Trigonal BaHfN2 from first principles

This crystal was derived from BaHfO2 (R3m; itself made from GdO by substitution) by replacing O by N.

Method
We optimised the atoms and lattice with plane-wave PBEsol in VASP, keeping the symmetry. For comparison we relaxed it with the machine-learned potential MACE-MPA-0.

Computing times, on virtual CPUs of a shared server
Method | k-points | One run
PBEsol (VASP) | 11×11×11 | 1.8 min on 1 CPU
MACE-MPA-0 | n/a | under 1 s on 1 CPU
One run is the wall time to compute the 4-atom cell from scratch, at fixed geometry with those k-points, plus any analysis of its bands, orbitals and charges, which differs between methods.

Structure
The crystal is trigonal (R3m). Its primitive cell in JSON:
{"lattice_angstrom": [[1.8176, 3.1481, 0.0], [-1.8176, 3.1481, 0.0], [0.0, -2.0987, 6.7699]], "species": ["N", "N", "Ba", "Hf"], "fractional": [[0.855, 0.855, 0.565], [0.3996, 0.3996, 0.1989], [0.0006, 0.0006, 0.0019], [0.4947, 0.4947, 0.4842]]}

Ba has 4 N at 2.49 to 2.96 Å; Hf has 4 N at 1.93 to 2.17 Å.

Properties
Band gap (eV): PBEsol gives 1.69
Formation energy (eV/atom): PBEsol gives −1.072, MACE-MPA-0 gives −1.011
Volume per atom (Å³): PBEsol gives 19.37, MACE-MPA-0 gives 20.21
Harmonic-mean electron mass (m_e): PBEsol gives 0.365

In PBEsol the gap is indirect; the valence edge is mainly N p; the conduction edge is mainly N s, Ba s and Hf s.

Experiment
A sample of this composition has been made, with a cell that fits P4/nmm (quoted by Orisakwe et al., 2014).

Stability
At 0 K, MACE-MPA-0 finds it unstable against strain.